Relaxed structures: MoAlB

In MoAlB, one Mo atom in 10 was replaced by V or Mn. All runs used one cell of 30 atoms, in which the atoms and the lattice relaxed.

MoAlB (C2/c), relaxed in r2SCAN (VASP):
{"group": "C2/c", "cell": {"a": 3.205, "b": 13.975, "c": 3.098, "beta": 90.01}, "sites": [["Al", "4e", 0, 0.3012, 0.75], ["B", "4e", 0, 0.4664, 0.75], ["Mo", "4e", 0, 0.0895, 0.75]]}

V substituting for Mo in MoAlB (C2/c), 1 in 10, relaxed in r2SCAN (VASP):
30
Lattice="-3.1935 0 -6.181 6.388 0 -3.091 1.5968 -6.9872 3.0905" pbc="T T T"
V 3.194 -1.196 -6.954
Mo 0.002 -1.245 -6.95
Mo 4.792 -5.744 -5.413
Al -1.632 -2.76 -5.384
Al 1.632 -2.76 -5.433
Al 4.765 -2.761 -5.443
B -1.617 -0.477 -5.397
B 1.618 -0.477 -5.42
B 4.768 -0.479 -5.423
B -0.004 -6.519 -3.858
B 3.215 -6.538 -3.862
Al 0.008 -4.202 -3.879
Al 3.211 -4.206 -3.857
Mo 3.195 -1.253 -3.862
Mo -0.001 -1.245 -3.867
Mo 1.597 -5.739 -2.318
Mo 4.791 -5.744 -2.314
Al 1.597 -2.78 -2.318
Al 4.817 -2.761 -2.284
B 1.597 -0.469 -2.318
B 4.815 -0.479 -2.304
B -0.021 -6.538 -0.774
B 3.199 -6.519 -0.778
B 6.388 -6.532 -0.773
Al -0.017 -4.206 -0.779
Al 3.187 -4.202 -0.757
Al 6.388 -4.232 -0.773
Mo -0.001 -1.253 -0.774
Mo 1.594 -5.746 0.77
Mo 4.793 -5.746 0.774

V substituting for Mo in MoAlB (C2/c), 1 in 10, relaxed in PBEsol (Quantum ESPRESSO):
30
Lattice="-3.1743 0 -6.1643 6.3488 0 -3.0823 1.5871 -6.978 3.0822" pbc="T T T"
Mo 0.002 -1.238 -6.931
V 3.175 -1.187 -6.935
Mo 4.762 -5.743 -5.398
Al -1.622 -2.751 -5.368
Al 1.623 -2.751 -5.419
Al 4.735 -2.752 -5.428
B -1.607 -0.474 -5.383
B 1.607 -0.474 -5.405
B 4.739 -0.477 -5.408
B 3.194 -6.529 -3.852
Al 0.008 -4.201 -3.869
Mo -0.002 -1.238 -3.857
Mo 3.176 -1.246 -3.852
B -0.005 -6.513 -3.848
Al 3.191 -4.204 -3.846
Mo 1.587 -5.738 -2.312
Mo 4.761 -5.743 -2.308
Al 1.587 -2.772 -2.312
Al 4.788 -2.752 -2.277
B 1.587 -0.468 -2.312
B 4.784 -0.477 -2.298
B -0.02 -6.529 -0.772
B 3.179 -6.513 -0.775
B 6.349 -6.526 -0.771
Al -0.017 -4.204 -0.777
Al 3.166 -4.201 -0.755
Al 6.349 -4.232 -0.771
Mo -0.001 -1.246 -0.772
Mo 1.585 -5.745 0.768
Mo 4.764 -5.745 0.773

Mn substituting for Mo in MoAlB (C2/c), 1 in 10, spin-polarized, relaxed in r2SCAN (VASP):
30
Lattice="-3.2045 0 -6.1772 6.4104 0 -3.0893 1.6023 -6.968 3.0886" pbc="T T T"
Mn 3.206 -1.216 -6.95
Mo -0.008 -1.235 -6.946
Mo 4.806 -5.735 -5.402
Al -1.637 -2.748 -5.381
Al 1.638 -2.748 -5.43
Al 4.783 -2.749 -5.443
B -1.613 -0.472 -5.394
B 1.614 -0.472 -5.417
B 4.797 -0.479 -5.421
B -0.015 -6.495 -3.855
B 3.217 -6.526 -3.86
Al 0 -4.18 -3.878
Al 3.223 -4.186 -3.856
Mo 3.209 -1.257 -3.852
Mo 0.009 -1.235 -3.864
Mo 1.603 -5.717 -2.317
Mo 4.81 -5.735 -2.321
Al 1.603 -2.775 -2.317
Al 4.833 -2.749 -2.28
B 1.603 -0.465 -2.317
B 4.819 -0.479 -2.302
B -0.012 -6.526 -0.773
B 3.221 -6.495 -0.778
B 6.41 -6.523 -0.773
Al -0.017 -4.186 -0.777
Al 3.206 -4.18 -0.756
Al 6.41 -4.247 -0.773
Mo -0.003 -1.257 -0.782
Mo 1.601 -5.725 0.77
Mo 4.809 -5.725 0.774

Mn substituting for Mo in MoAlB (C2/c), 1 in 10, spin-polarized, relaxed in PBEsol (Quantum ESPRESSO):
30
Lattice="-3.1677 0 -6.1562 6.3354 0 -3.0781 1.5838 -6.9599 3.0781" pbc="T T T"
Mo 0.011 -1.243 -6.92
Mn 3.168 -1.185 -6.926
Mo 4.752 -5.734 -5.379
Al -1.635 -2.736 -5.353
Al 1.635 -2.736 -5.42
Al 4.711 -2.736 -5.433
B -1.601 -0.47 -5.378
B 1.601 -0.47 -5.395
B 4.732 -0.478 -5.402
Al 0.001 -4.181 -3.866
Mo -0.011 -1.243 -3.854
B -0.005 -6.492 -3.844
B 3.193 -6.514 -3.846
Al 3.181 -4.185 -3.838
Mo 3.172 -1.249 -3.847
Mo 1.584 -5.718 -2.309
Mo 4.751 -5.734 -2.317
Al 1.584 -2.764 -2.309
Al 4.793 -2.736 -2.263
B 1.584 -0.469 -2.309
B 4.771 -0.478 -2.293
B -0.026 -6.514 -0.771
B 3.172 -6.492 -0.773
B 6.335 -6.518 -0.77
Al 6.335 -4.257 -0.77
Al -0.014 -4.185 -0.779
Al 3.167 -4.181 -0.751
Mo -0.004 -1.249 -0.77
Mo 1.578 -5.726 0.767
Mo 4.757 -5.726 0.772
